Relaxed structures: Tl2ZnGeSe4

One point defect at a time was put into Tl2ZnGeSe4: Zn vacancy; Ge vacancy. The perfect cell has 32 atoms. Its lattice was held, and the atoms relaxed.

A neutral Zn vacancy in Tl2ZnGeSe4 (I-42m), 32-atom cell, relaxed in PBEsol (GPAW):
{"group": "I-4m2", "cell": {"a": 11.207, "c": 12.773}, "sites": [["Ge", "4e", 0, 0, 0.2494], ["Ge", "4f", 0, 0.5, 0.0009], ["Se", "8i", 0, 0.1646, 0.3694], ["Se", "8i", 0, 0.1763, 0.8543], ["Se", "8i", 0, 0.3353, 0.1225], ["Se", "8i", 0, 0.3355, 0.6184], ["Tl", "8g", 0.2228, 0.2228, 0], ["Tl", "8h", 0.2433, 0.2567, 0.75], ["Zn", "2b", 0, 0, 0.5], ["Zn", "2c", 0, 0.5, 0.25], ["Zn", "2d", 0, 0.5, 0.75]]}

A neutral Ge vacancy in Tl2ZnGeSe4 (I-42m), 32-atom cell, relaxed in PBEsol (GPAW):
{"group": "I-4m2", "cell": {"a": 11.207, "c": 12.773}, "sites": [["Ge", "2b", 0, 0, 0.5], ["Ge", "2c", 0, 0.5, 0.25], ["Ge", "2d", 0, 0.5, 0.75], ["Se", "8i", 0, 0.1654, 0.6185], ["Se", "8i", 0, 0.1815, 0.1443], ["Se", "8i", 0, 0.334, 0.867], ["Se", "8i", 0, 0.3382, 0.3738], ["Tl", "8g", 0.214, 0.214, 0], ["Tl", "8h", 0.2388, 0.2612, 0.25], ["Zn", "4e", 0, 0, 0.2479], ["Zn", "4f", 0, 0.5, 0.5044]]}
